Relaxed structures: HfTiN

In HfTiN, one N atom in 8 (next to 4 Hf and 2 Ti) was replaced by B, C or O. All runs used one cell of 24 atoms, in which the atoms and the lattice relaxed.

B substituting for N (next to 4 Hf and 2 Ti) in HfTiN (Cmmm), 1 in 8, relaxed in PBE (VASP):
{"group": "Immm", "cell": {"a": 7.066, "b": 7.582, "c": 12.732}, "sites": [["B", "2a", 0, 0, 0], ["Hf", "8l", 0, 0.2079, 0.3765], ["Hf", "8l", 0, 0.2098, 0.1305], ["N", "2c", 0, 0, 0.5], ["N", "4i", 0, 0, 0.2528], ["N", "4j", 0, 0.5, 0.1229], ["N", "4j", 0, 0.5, 0.3725], ["Ti", "4e", 0.1932, 0.5, 0.5], ["Ti", "4f", 0.1988, 0.5, 0], ["Ti", "8m", 0.1987, 0.5, 0.2489]]}

C substituting for N (next to 4 Hf and 2 Ti) in HfTiN (Cmmm), 1 in 8, relaxed in PBE (VASP):
{"group": "Immm", "cell": {"a": 7.04, "b": 7.564, "c": 12.659}, "sites": [["C", "2a", 0, 0, 0], ["Hf", "8l", 0, 0.2081, 0.1267], ["Hf", "8l", 0, 0.2084, 0.3756], ["N", "2c", 0, 0, 0.5], ["N", "4i", 0, 0, 0.2509], ["N", "4j", 0, 0.5, 0.124], ["N", "4j", 0, 0.5, 0.3738], ["Ti", "4e", 0.1977, 0.5, 0.5], ["Ti", "4f", 0.1992, 0.5, 0], ["Ti", "8m", 0.1988, 0.5, 0.2491]]}

O substituting for N (next to 4 Hf and 2 Ti) in HfTiN (Cmmm), 1 in 8, relaxed in PBE (VASP):
{"group": "Immm", "cell": {"a": 7.039, "b": 7.548, "c": 12.596}, "sites": [["Hf", "8l", 0, 0.2082, 0.3747], ["Hf", "8l", 0, 0.2121, 0.126], ["N", "2c", 0, 0, 0.5], ["N", "4i", 0, 0, 0.2497], ["N", "4j", 0, 0.5, 0.1256], ["N", "4j", 0, 0.5, 0.3761], ["O", "2a", 0, 0, 0], ["Ti", "4e", 0.1972, 0.5, 0.5], ["Ti", "4f", 0.1985, 0.5, 0], ["Ti", "8m", 0.1988, 0.5, 0.2514]]}
